Crystal record: ZrHfTiPdSi4 (Pm)

This crystal was modelled from ZrTi2PdSi4 (Pm; itself made from TiSi by substitution) by making a 1 + 1 superlattice of Ti and Hf (001) planes (on the ordered crystal's own axes).

VASP relaxed the cell in PBEsol, with PBE PAW potentials (Si, Ti_sv, Zr_sv, Pd, Hf_pv), a 450 eV cutoff, Gaussian smearing of 0.1 eV. A copy was also relaxed with the machine-learned potential PET-OMat-S.

Computing times, on virtual CPUs of a shared server
Method | k-points | One run
PBEsol (VASP) | 10×8×6 | not given
TPSS (Quantum ESPRESSO) | 10×8×6 | 4.8 min on 16 CPUs
PET-OMat-S | n/a | under 1 s on 1 CPU
One run is the wall time to compute the 8-atom cell from scratch, at fixed geometry with those k-points, plus any analysis of its bands, orbitals and charges, which differs between methods.

The density of states is a broadened average over interpolated bands, and can be 20% or more from the value at the Fermi level itself.

data_ZrHfTiPdSi4
_symmetry_space_group_name_H-M 'Pm'
_symmetry_Int_Tables_number 6
_cell_length_a 5.164
_cell_length_b 3.761
_cell_length_c 6.483
_cell_angle_alpha 90
_cell_angle_beta 93.81
_cell_angle_gamma 90
loop_
_atom_site_label
_atom_site_fract_x
_atom_site_fract_y
_atom_site_fract_z
Si1 0.1253 0.5 0.4316
Si2 0.8432 0 0.5069
Si3 0.6619 0 0.0762
Si4 0.3752 0.5 0.9691
Hf1 0.363 0 0.676
Ti1 0.1604 0 0.1739
Zr1 0.883 0.5 0.8107
Pd1 0.588 0.5 0.3556

Property | Method and value
Formation energy (eV/atom) | PBEsol gives −0.698, PET-OMat-S gives −0.630
Volume per atom (Å³) | PBEsol gives 15.70, PET-OMat-S gives 16.23
Bulk modulus (GPa) | PET-OMat-S gives 134
Density of states within 0.4 eV of E_F (states/eV per atom) | PBEsol gives 0.52

It has no band gap in PBEsol.

At 0 K, PET-OMat-S finds no imaginary vibration in a supercell of 64 atoms.